Relaxed structures: GaAlB2P4

In GaAlB2P4, every P atom was replaced by N, As or Sb. Each began in the structure of GaAlB2P4, and the atoms and the lattice relaxed within its symmetry.

GaAlB2N4 (Cm), relaxed in r2SCAN:
{"group": "Cm", "cell": {"a": 9.323, "b": 2.827, "c": 5.023, "beta": 98.75}, "sites": [["Al", "2a", 0.2451, 0.5, 0.2366], ["B", "2a", 0.255, 0, 0.7539], ["B", "2a", 0.4967, 0.5, 0.9844], ["Ga", "2a", 0.0036, 0.5, 0.5118], ["N", "2a", 0.0447, 0.5, 0.1479], ["N", "2a", 0.0837, 0, 0.7374], ["N", "2a", 0.2971, 0, 0.4663], ["N", "2a", 0.3241, 0.5, 0.9117]]}

GaAlB2N4 (Cm), relaxed in PBEsol:
{"group": "Cm", "cell": {"a": 9.311, "b": 2.819, "c": 5.031, "beta": 98.74}, "sites": [["Al", "2a", 0.2452, 0.5, 0.236], ["B", "2a", 0.2553, 0, 0.7551], ["B", "2a", 0.4966, 0.5, 0.9844], ["Ga", "2a", 0.0039, 0.5, 0.5114], ["N", "2a", 0.0437, 0.5, 0.1462], ["N", "2a", 0.0842, 0, 0.7389], ["N", "2a", 0.2969, 0, 0.4679], ["N", "2a", 0.3241, 0.5, 0.9101]]}

GaAlB2As4 (Cm), relaxed in PBEsol:
{"group": "Cm", "cell": {"a": 12.104, "b": 3.648, "c": 6.509, "beta": 99.11}, "sites": [["Al", "2a", 0.2465, 0.5, 0.2463], ["As", "2a", 0.0444, 0.5, 0.1447], ["As", "2a", 0.0794, 0, 0.7196], ["As", "2a", 0.3035, 0, 0.4759], ["As", "2a", 0.321, 0.5, 0.9169], ["B", "2a", 0.2547, 0, 0.7663], ["B", "2a", 0.4959, 0.5, 0.9786], ["Ga", "2a", 0.0045, 0.5, 0.5016]]}

GaAlB2Sb4 (Cm), relaxed in PBEsol:
{"group": "Cm", "cell": {"a": 13.192, "b": 3.972, "c": 7.065, "beta": 99.31}, "sites": [["Al", "2a", 0.2465, 0.5, 0.2462], ["B", "2a", 0.2547, 0, 0.7673], ["B", "2a", 0.4961, 0.5, 0.9791], ["Ga", "2a", 0.0043, 0.5, 0.5013], ["Sb", "2a", 0.045, 0.5, 0.1473], ["Sb", "2a", 0.0784, 0, 0.7161], ["Sb", "2a", 0.3046, 0, 0.4746], ["Sb", "2a", 0.3205, 0.5, 0.9181]]}

GaAlB2As4 (Cm), held on the lattice of GaAlB2P4, relaxed in r2SCAN:
{"group": "Cm", "cell": {"a": 11.609, "b": 3.498, "c": 6.25, "beta": 99.02}, "sites": [["Al", "2a", 0.2467, 0.5, 0.2474], ["As", "2a", 0.0447, 0.5, 0.1425], ["As", "2a", 0.0791, 0, 0.7169], ["As", "2a", 0.3035, 0, 0.4781], ["As", "2a", 0.3207, 0.5, 0.9197], ["B", "2a", 0.2547, 0, 0.771], ["B", "2a", 0.496, 0.5, 0.9776], ["Ga", "2a", 0.0046, 0.5, 0.4967]]}

GaAlB2As4 (Cm), held on the lattice of GaAlB2P4, relaxed in PBEsol:
{"group": "Cm", "cell": {"a": 11.555, "b": 3.476, "c": 6.237, "beta": 98.96}, "sites": [["Al", "2a", 0.2467, 0.5, 0.2484], ["As", "2a", 0.0441, 0.5, 0.1391], ["As", "2a", 0.0795, 0, 0.7167], ["As", "2a", 0.3034, 0, 0.4819], ["As", "2a", 0.3208, 0.5, 0.92], ["B", "2a", 0.2546, 0, 0.7741], ["B", "2a", 0.4958, 0.5, 0.9758], ["Ga", "2a", 0.005, 0.5, 0.4941]]}
